Relaxed structures: GeSiAs2O

Films of GeSiAs2O with (010) faces were cut to different thicknesses. Each has the bulk's composition, and bare surfaces. Indices refer to the conventional cell of the ordered crystal (Cc). The in-plane lattice was held at the bulk's, and all atoms relaxed.

The (010) surface of GeSiAs2O (Cc), 6.3 Å film, relaxed in PBEsol (GPAW):
20
Lattice="6.0964 -0.001 0 -0.0764 10.5368 0 0 0 17.2991" pbc="T T F"
As 0.979 1.597 7.059
O 0.962 5.192 7.107
As 3.989 6.865 7.059
O 3.972 10.46 7.107
As 3.874 3.72 7.153
As 0.788 8.989 7.153
Ge 4.698 1.501 7.805
Si 1.521 3.793 7.812
Ge 1.611 6.77 7.805
Si 4.531 9.061 7.812
Ge 1.65 1.502 9.494
Si 4.57 3.793 9.488
Ge 4.66 6.77 9.494
Si 1.483 9.062 9.488
As 0.826 3.72 10.146
As 3.836 8.988 10.146
As 4.027 1.597 10.24
O 4.01 5.191 10.192
As 0.941 6.865 10.24
O 0.923 10.46 10.192

The (010) surface of GeSiAs2O (Cc), 9.5 Å film, relaxed in PBEsol (GPAW):
30
Lattice="6.0964 -0.001 0 -0.0764 10.5368 0 0 0 20.4715" pbc="T T F"
As 1.058 1.557 7.231
O 1.005 5.167 7.221
As 0.835 9.028 7.191
O 3.996 10.446 7.16
As 4.003 6.818 7.324
As 3.939 3.756 7.386
Ge 4.814 1.493 7.74
Si 4.674 9.05 7.743
Ge 1.587 6.836 7.819
Si 1.564 3.748 7.885
Si 4.483 3.78 9.743
Ge 4.478 6.809 9.83
O 0.733 10.433 10.119
As 0.797 3.902 10.205
As 0.878 6.735 10.22
As 3.964 1.466 10.252
As 3.807 9.17 10.266
O 3.82 5.164 10.352
Ge 1.468 1.542 10.641
Si 1.397 9.049 10.729
Si 4.574 9.016 12.586
Ge 4.674 1.567 12.653
Si 1.664 3.782 12.729
Ge 1.727 6.762 12.731
As 0.993 1.55 13.148
As 0.852 9.025 13.085
As 4.068 6.825 13.24
As 3.922 3.759 13.28
O 0.986 5.178 13.311
O 4.015 10.434 13.25

The (010) surface of GeSiAs2O (Cc), 12.7 Å film, relaxed in PBEsol (GPAW):
40
Lattice="6.0964 -0.001 0 -0.0764 10.5368 0 0 0 23.6439" pbc="T T F"
As 0.865 8.98 6.508
As 0.971 1.611 7.094
O 1.014 5.268 7.182
Si 4.837 9.015 7.223
O 3.972 10.41 7.169
As 3.887 3.708 7.269
As 3.917 6.858 7.347
Ge 1.463 6.993 7.755
Ge 4.712 1.46 7.88
Si 1.515 3.848 7.871
Ge 1.638 1.421 9.496
Si 4.578 3.793 9.603
Ge 4.575 6.859 9.735
As 0.909 6.814 10.146
O 0.835 10.382 10.107
As 0.846 3.654 10.218
As 4.005 1.551 10.296
O 4.018 5.188 10.306
As 3.843 9.058 10.536
Si 1.451 9.024 10.811
Si 4.499 9.024 12.833
As 0.794 9.059 13.108
As 0.957 1.551 13.348
O 0.969 5.188 13.338
As 3.894 3.653 13.426
As 3.957 6.814 13.498
O 3.883 10.381 13.537
Ge 1.527 6.86 13.909
Si 1.53 3.793 14.041
Ge 4.686 1.421 14.148
Ge 1.664 1.461 15.764
Si 4.564 3.848 15.773
Ge 4.511 6.993 15.889
As 0.869 6.859 16.297
As 0.839 3.709 16.375
Si 1.789 9.015 16.421
O 4.062 5.267 16.462
O 0.923 10.411 16.475
As 4.019 1.611 16.55
As 3.913 8.979 17.136
